Relaxed structures: In2O

A second layer was laid on a sheet of In2O, in different stackings. The atoms and the in-plane lattice relaxed, and the threefold axis kept the layers from sliding.

A sheet of In2O, relaxed in r2SCAN+D3(BJ) (VASP):
3
Lattice="3.185 0 0 -1.5925 2.7583 0 0 0 16.0285" pbc="T T F"
In 0 1.839 6.444
O 1.592 0.919 8.014
In 0 0 9.585

A sheet of In2O, relaxed in rev-vdW-DF2 (VASP):
3
Lattice="3.2514 0 0 -1.6257 2.8158 0 0 0 16.0285" pbc="T T F"
In 0 1.877 6.449
O 1.626 0.939 8.014
In 0 0 9.579

A sheet of In2O, two layers, parallel, In over O, relaxed in r2SCAN+D3(BJ) (VASP):
6
Lattice="3.1763 0 0 -1.5881 2.7507 0 0 0 22.2664" pbc="T T F"
In 1.588 0.917 6.166
O 0 0 7.722
In 0 1.834 9.311
In 0 0 12.956
O 0 1.834 14.545
In 1.588 0.917 16.1

A sheet of In2O, two layers, parallel, In over O, relaxed in rev-vdW-DF2 (VASP):
6
Lattice="3.2631 0 0 -1.6316 2.826 0 0 0 22.2664" pbc="T T F"
In 1.632 0.942 6.256
O 0 0 7.807
In 0 1.884 9.378
In 0 0 12.889
O 0 1.884 14.459
In 1.632 0.942 16.01

A sheet of In2O, two layers, parallel, In over a deeper In, relaxed in r2SCAN+D3(BJ) (VASP):
6
Lattice="3.1729 0 0 -1.5865 2.7478 0 0 0 22.2664" pbc="T T F"
In 1.586 0.916 6.149
O 0 0 7.692
In 0 1.832 9.296
In 1.586 0.916 12.97
O 0 0 14.574
In 0 1.832 16.118

A sheet of In2O, two layers, parallel, In over a deeper In, relaxed in rev-vdW-DF2 (VASP):
6
Lattice="3.2575 0 0 -1.6288 2.8211 0 0 0 22.2664" pbc="T T F"
In 1.629 0.94 6.169
O 0 0 7.726
In 0 1.881 9.293
In 1.629 0.94 12.973
O 0 0 14.54
In 0 1.881 16.097

A sheet of In2O, two layers, turned 180°, In over In, relaxed in r2SCAN+D3(BJ) (VASP):
6
Lattice="3.1756 0 0 -1.5878 2.7502 0 0 0 22.9664" pbc="T T F"
In 1.588 0.917 6.53
O 0 0 8.124
In 0 1.833 9.675
In 0 1.833 13.292
O 0 0 14.843
In 1.588 0.917 16.436

A sheet of In2O, two layers, turned 180°, In over In, relaxed in rev-vdW-DF2 (VASP):
6
Lattice="3.2436 0 0 -1.6218 2.809 0 0 0 22.9664" pbc="T T F"
In 1.622 0.936 6.53
O 0 0 8.129
In 0 1.873 9.663
In 0 1.873 13.304
O 0 0 14.837
In 1.622 0.936 16.437

A sheet of In2O, two layers, turned 180°, In over a deeper In, relaxed in r2SCAN+D3(BJ) (VASP):
6
Lattice="3.1755 0 0 -1.5877 2.75 0 0 0 22.2664" pbc="T T F"
In 1.588 0.917 6.143
O 0 0 7.729
In 0 1.833 9.288
In 1.588 0.917 12.961
O 0 1.833 14.57
In 0 0 16.108

A sheet of In2O, two layers, turned 180°, In over a deeper In, relaxed in rev-vdW-DF2 (VASP):
6
Lattice="3.2615 0 0 -1.6307 2.8245 0 0 0 22.2664" pbc="T T F"
In 1.631 0.941 6.217
O 0 0 7.791
In 0 1.883 9.34
In 1.631 0.941 12.915
O 0 1.883 14.499
In 0 0 16.039
